Co2OSSe (P-6m2)

Co2OSSe was modelled from Fe2OSSe (P-6m2; itself made from Sc2O2S by substitution) by replacing Fe by Ga, then replacing Ga by Co.

How was it computed?
rev-vdW-DF2: plane-wave DFT (VASP), gave the structure
r2SCAN+rVV10: meta-GGA DFT (VASP), at the rev-vdW-DF2 geometry

Computing times, on virtual CPUs of a shared server
Method | k-points | One run
rev-vdW-DF2 (VASP) | 11×11×2 | 2.5 min on 4 CPUs
r2SCAN+rVV10 (VASP) | 11×11×2 | 7 min on 4 CPUs
One run is the wall time to compute the 10-atom cell from scratch, at fixed geometry with those k-points, plus any analysis of its bands, orbitals and charges, which differs between methods.

A machine-learned potential finds that this structure, once disturbed, distorts and gains at least 487 meV per atom. The density of states is a broadened average over interpolated bands, and can be 20% or more from the value at the Fermi level itself. The properties listed below are for a state with no moment on Co. The formation energy's elemental references include the S8 molecule.

Where are the atoms?
Hexagonal, P-6m2 (No. 187), with a = 3.185 Å, c = 14.995 Å
O 2i (2/3, 1/3, 0.3586)
S 1a (0, 0, 0), 1b (0, 0, 1/2)
Co 2h (1/3, 2/3, 0.4118), 2i (2/3, 1/3, 0.0923)
Se 2h (1/3, 2/3, 0.1865)

What does the calculation predict?
Method | Formation energy (eV/atom) | Volume per atom (Å³) | Density of states at E_F (states/eV per atom)
rev-vdW-DF2 | −0.458 | 13.17 | 0.79
r2SCAN+rVV10 | n/a | n/a | 0.53

It has no band gap in rev-vdW-DF2, and the states at the Fermi level are mainly Co d.